Relaxed structures: KAuSe

Films of KAuSe with (010) faces were cut to different thicknesses. Each has the bulk's composition, and bare surfaces. The in-plane lattice was held at the bulk's, and all atoms relaxed.

KAuSe (Cmcm), relaxed in WC (SIESTA) (doubtful: it relaxed to a cell whose proportions differ from the given one's by over 8%):
{"group": "Cmcm", "cell": {"a": 6.373, "b": 8.277, "c": 6.554}, "sites": [["Au", "4a", 0, 0, 0], ["K", "4c", 0, 0.3608, 0.75], ["Se", "4c", 0, 0.2252, 0.25]]}

The (010) surface of KAuSe (Cmcm), 4.1 Å film, relaxed in HSE06 (our DFT code):
6
Lattice="7.0891 0 0 0 6.5775 0 0 0 16.5153" pbc="T T F"
K 1.772 0 6.639
Se 1.772 3.289 6.593
Au 0 3.289 8.258
Au 3.545 3.289 8.258
K 5.317 0 9.877
Se 5.317 3.289 9.922

The (010) surface of KAuSe (Cmcm), 4.1 Å film, relaxed in PBEsol (our DFT code):
6
Lattice="6.6729 0 0 0 6.4431 0 0 0 16.5153" pbc="T T F"
Se 1.668 3.222 6.503
K 1.668 0 6.698
Au 0 3.222 8.258
Au 3.336 3.222 8.258
K 5.005 0 9.817
Se 5.005 3.222 10.012

The (010) surface of KAuSe (Cmcm), 4.1 Å film, relaxed in r2SCAN (our DFT code):
6
Lattice="6.8055 0 0 0 6.5118 0 0 0 16.5153" pbc="T T F"
Se 1.701 3.256 6.518
K 1.701 0 6.684
Au 0 3.256 8.258
Au 3.403 3.256 8.258
K 5.104 0 9.832
Se 5.104 3.256 9.998

The (010) surface of KAuSe (Cmcm), 4.1 Å film, relaxed in WC (SIESTA):
6
Lattice="6.5528 0 0 0 6.3734 0 0 0 16.5153" pbc="T T F"
Se 1.638 3.187 6.396
K 1.638 0 6.683
Au 0 3.187 8.258
Au 3.276 3.187 8.258
K 4.915 0 9.832
Se 4.915 3.187 10.119

The (010) surface of KAuSe (Cmcm), 8.1 Å film, relaxed in HSE06 (our DFT code):
12
Lattice="7.0891 0 0 0 6.5775 0 0 0 20.5854" pbc="T T F"
Se 1.772 3.289 6.421
K 1.772 0 7.125
Au 3.568 3.289 8.046
Au 7.066 3.289 8.046
K 5.317 0 9.751
Se 5.317 3.289 9.75
Se 1.772 0 10.835
K 1.772 3.289 10.834
Au 0.023 0 12.54
Au 3.521 0 12.54
K 5.317 3.289 13.461
Se 5.317 0 14.165

The (010) surface of KAuSe (Cmcm), 8.1 Å film, relaxed in PBEsol (our DFT code):
12
Lattice="6.6729 0 0 0 6.4431 0 0 0 20.5854" pbc="T T F"
Se 1.668 3.222 6.371
K 1.668 0 7.156
Au 3.366 3.222 8.082
Au 6.643 3.222 8.082
K 5.005 0 9.69
Se 5.005 3.222 9.885
Se 1.668 0 10.7
K 1.668 3.222 10.895
Au 0.03 0 12.503
Au 3.307 0 12.503
K 5.005 3.222 13.429
Se 5.005 0 14.214

The (010) surface of KAuSe (Cmcm), 8.1 Å film, relaxed in r2SCAN (our DFT code):
12
Lattice="6.8055 0 0 0 6.5118 0 0 0 20.5854" pbc="T T F"
Se 1.701 3.256 6.413
K 1.701 0 7.169
Au 3.428 3.256 8.112
Au 6.78 3.256 8.112
K 5.104 0 9.665
Se 5.104 3.256 9.9
Se 1.701 0 10.685
K 1.701 3.256 10.921
Au 0.026 0 12.474
Au 3.377 0 12.474
K 5.104 3.256 13.416
Se 5.104 0 14.172

The (010) surface of KAuSe (Cmcm), 8.1 Å film, relaxed in WC (SIESTA):
12
Lattice="6.5528 0 0 0 6.3734 0 0 0 20.5854" pbc="T T F"
Se 1.638 3.187 6.287
K 1.638 0 7.057
Au 3.308 3.187 8.104
Au 6.521 3.187 8.104
K 4.915 0 9.606
Se 4.915 3.187 10.014
Se 1.638 0 10.572
K 1.638 3.187 10.98
Au 0.032 0 12.481
Au 3.244 0 12.481
K 4.915 3.187 13.528
Se 4.915 0 14.299

The (010) surface of KAuSe (Cmcm), 12.2 Å film, relaxed in WC (SIESTA):
18
Lattice="6.5528 0 0 0 6.3734 0 0 0 24.6555" pbc="T T F"
Se 1.638 3.187 6.304
K 1.638 0 6.981
Au 3.291 3.187 8.142
Au 6.538 3.187 8.142
K 4.915 0 9.44
Se 4.915 3.187 10.031
Se 1.638 0 10.461
K 1.638 3.187 11.133
Au 0 0 12.328
Au 3.276 0 12.328
K 4.915 3.187 13.523
Se 4.915 0 14.195
Se 1.638 3.187 14.625
K 1.638 0 15.215
Au 0.014 3.187 16.513
Au 3.262 3.187 16.513
K 4.915 0 17.675
Se 4.915 3.187 18.351

The (010) surface of KAuSe (Cmcm), 16.3 Å film, relaxed in HSE06 (our DFT code):
24
Lattice="7.0891 0 0 0 6.5775 0 0 0 28.7257" pbc="T T F"
Se 1.772 3.289 6.512
K 1.772 0 7.142
Au 3.554 3.289 8.152
Au 7.08 3.289 8.152
K 5.317 0 9.591
Se 5.317 3.289 9.839
Se 1.772 0 10.719
K 1.772 3.289 11.09
Au 0.015 0 12.405
Au 3.529 0 12.405
K 5.317 3.289 13.343
Se 5.317 0 14.055
Se 1.772 3.289 14.671
K 1.772 0 15.382
Au 3.56 3.289 16.32
Au 7.074 3.289 16.32
K 5.317 0 17.636
Se 5.317 3.289 18.007
Se 1.772 0 18.887
K 1.772 3.289 19.135
Au 0.009 0 20.574
Au 3.536 0 20.574
K 5.317 3.289 21.583
Se 5.317 0 22.214

The (010) surface of KAuSe (Cmcm), 16.3 Å film, relaxed in PBEsol (our DFT code):
24
Lattice="6.6729 0 0 0 6.4431 0 0 0 28.7257" pbc="T T F"
Se 1.668 3.222 6.431
K 1.668 0 7.135
Au 3.35 3.222 8.159
Au 6.659 3.222 8.159
K 5.005 0 9.57
Se 5.005 3.222 9.942
Se 1.668 0 10.623
K 1.668 3.222 11.091
Au 0.019 0 12.404
Au 3.318 0 12.404
K 5.005 3.222 13.367
Se 5.005 0 14.142
Se 1.668 3.222 14.583
K 1.668 0 15.359
Au 3.355 3.222 16.322
Au 6.654 3.222 16.322
K 5.005 0 17.634
Se 5.005 3.222 18.103
Se 1.668 0 18.784
K 1.668 3.222 19.155
Au 0.014 0 20.566
Au 3.323 0 20.566
K 5.005 3.222 21.59
Se 5.005 0 22.294

The (010) surface of KAuSe (Cmcm), 16.3 Å film, relaxed in r2SCAN (our DFT code):
24
Lattice="6.8055 0 0 0 6.5118 0 0 0 28.7257" pbc="T T F"
Se 1.701 3.256 6.467
K 1.701 0 7.145
Au 3.414 3.256 8.181
Au 6.794 3.256 8.181
K 5.104 0 9.562
Se 5.104 3.256 9.95
Se 1.701 0 10.632
K 1.701 3.256 11.111
Au 0.014 0 12.395
Au 3.389 0 12.395
K 5.104 3.256 13.378
Se 5.104 0 14.125
Se 1.701 3.256 14.601
K 1.701 0 15.348
Au 3.417 3.256 16.33
Au 6.792 3.256 16.33
K 5.104 0 17.614
Se 5.104 3.256 18.094
Se 1.701 0 18.775
K 1.701 3.256 19.164
Au 0.012 0 20.545
Au 3.391 0 20.545
K 5.104 3.256 21.581
Se 5.104 0 22.259

The (010) surface of KAuSe (Cmcm), 16.3 Å film, relaxed in WC (SIESTA):
24
Lattice="6.5528 0 0 0 6.3734 0 0 0 28.7257" pbc="T T F"
Se 1.638 3.187 6.248
K 1.638 0 6.956
Au 3.291 3.187 8.084
Au 6.538 3.187 8.084
K 4.915 0 9.463
Se 4.915 3.187 9.971
Se 1.638 0 10.462
K 1.638 3.187 11.06
Au 0.022 0 12.353
Au 3.255 0 12.353
K 4.915 3.187 13.379
Se 4.915 0 14.196
Se 1.638 3.187 14.529
K 1.638 0 15.347
Au 3.298 3.187 16.372
Au 6.531 3.187 16.372
K 4.915 0 17.666
Se 4.915 3.187 18.263
Se 1.638 0 18.755
K 1.638 3.187 19.263
Au 0.015 0 20.642
Au 3.261 0 20.642
K 4.915 3.187 21.77
Se 4.915 0 22.477
